Relaxed structures: TaWCN

In TaWCN, every Ta atom was replaced by V, Nb or Ru. Each began in the structure of TaWCN, and the atoms and the lattice relaxed within its symmetry.

TaWCN (Pmm2), relaxed in PBE (VASP):
{"group": "Pmm2", "cell": {"a": 2.87, "b": 2.946, "c": 5.095}, "sites": [["C", "1b", 0, 0.5, 0.3362], ["N", "1a", 0, 0, 0.832], ["Ta", "1d", 0.5, 0.5, 0], ["W", "1c", 0.5, 0, 0.4985]]}

VWCN (Pmm2), relaxed in PBE (VASP):
{"group": "Pmm2", "cell": {"a": 2.765, "b": 2.854, "c": 4.907}, "sites": [["C", "1b", 0, 0.5, 0.3254], ["N", "1a", 0, 0, 0.8403], ["V", "1d", 0.5, 0.5, 0.9991], ["W", "1c", 0.5, 0, 0.5018]]}

NbWCN (Pmm2), relaxed in PBE (VASP):
{"group": "Pmm2", "cell": {"a": 2.862, "b": 2.946, "c": 5.102}, "sites": [["C", "1b", 0, 0.5, 0.3383], ["N", "1a", 0, 0, 0.8293], ["Nb", "1d", 0.5, 0.5, 0.9991], ["W", "1c", 0.5, 0, 0.5]]}

RuWCN (Pmm2), held on the lattice of TaWCN, relaxed in PBE (VASP):
{"group": "Pmm2", "cell": {"a": 2.87, "b": 2.946, "c": 5.095}, "sites": [["C", "1b", 0, 0.5, 0.3379], ["N", "1a", 0, 0, 0.8173], ["Ru", "1d", 0.5, 0.5, 0.0098], ["W", "1c", 0.5, 0, 0.5017]]}
